Computed properties of Pb4CGe3 (P-4m2)

Pb4CGe3 was built from Si4CGe3 (P-4m2; itself made from SiGe by substitution) by replacing Si by Pb.

The geometry is from r2SCAN (our DFT code, 500 eV cutoff) under symmetry constraints. Values from PBEsol (our DFT code) follow a separate relaxation.

Computing times, on virtual CPUs of a shared AMD EPYC server
Method | k-points | One run
r2SCAN (our DFT code) | 9×9×3 | 80 s on 1 CPU
PBEsol (our DFT code) | 9×9×3 | 41 s on 1 CPU
MS2 (VASP) | 9×9×3 | not given
HSE06 (our DFT code) | 7×7×3 | 80 s on 6 CPUs
HSEsol+SOC (our DFT code) | 7×7×3 | 3 min on 16 CPUs
One run is the wall time to compute the 8-atom cell from scratch, at fixed geometry with those k-points, plus any analysis of its bands, orbitals and charges, which differs between methods.

The formation energy's elemental references include diamond-cubic C. For the thermal conductivity, force constants were fitted to randomly displaced supercells, with k-meshes of their own, for the phonons' Boltzmann equation with three-phonon, four-phonon and isotope scattering. The crystal is perfect, ordered and at its 0 K volume, and conduction and scattering by electrons are left out. With r2SCAN or PBEsol, half of about 90 measured crystals came within a fifth and nine in ten within a factor of 2, not counting the softest and most anharmonic, for which no value is given. Where a gap was too narrow for Born charges, long-range dipole forces are left out, which in tests changed a value by up to about 10%. A random alloy can conduct several times less than an ordered one, and tens of times less if its masses differ widely. A learned potential lacks long-range dipole forces, and is typically 10 to 25% from DFT.

data_Pb4CGe3
_symmetry_space_group_name_H-M 'P-4m2'
_symmetry_Int_Tables_number 115
_cell_length_a 4.292
_cell_length_b 4.292
_cell_length_c 12.313
_cell_angle_alpha 90
_cell_angle_beta 90
_cell_angle_gamma 90
loop_
_atom_site_label
_atom_site_fract_x
_atom_site_fract_y
_atom_site_fract_z
C1 0 0 0.5
Pb1 0 0.5 0.1354
Pb2 0.5 0 0.4042
Ge1 0.5 0.5 0.2681
Ge2 0 0 0

At 0 K, r2SCAN finds no imaginary vibration at the zone centre. In r2SCAN it is unstable against its elements.

Method | Formation energy (eV/atom) | Volume per atom (Å³) | Mean lattice thermal conductivity at 300 K (W/(m K)) | Bulk modulus (GPa)
r2SCAN | 0.616 | 28.35 | 6.1 | n/a
PBEsol | 0.680 | 28.00 | 3.5 | 49

It has no band gap in r2SCAN, and the states at the Fermi level are mainly Ge p and Pb p. It has none in HSE06 or HSEsol+SOC either. r2SCAN-L in the program VASP has no result, as it failed a test of convergence.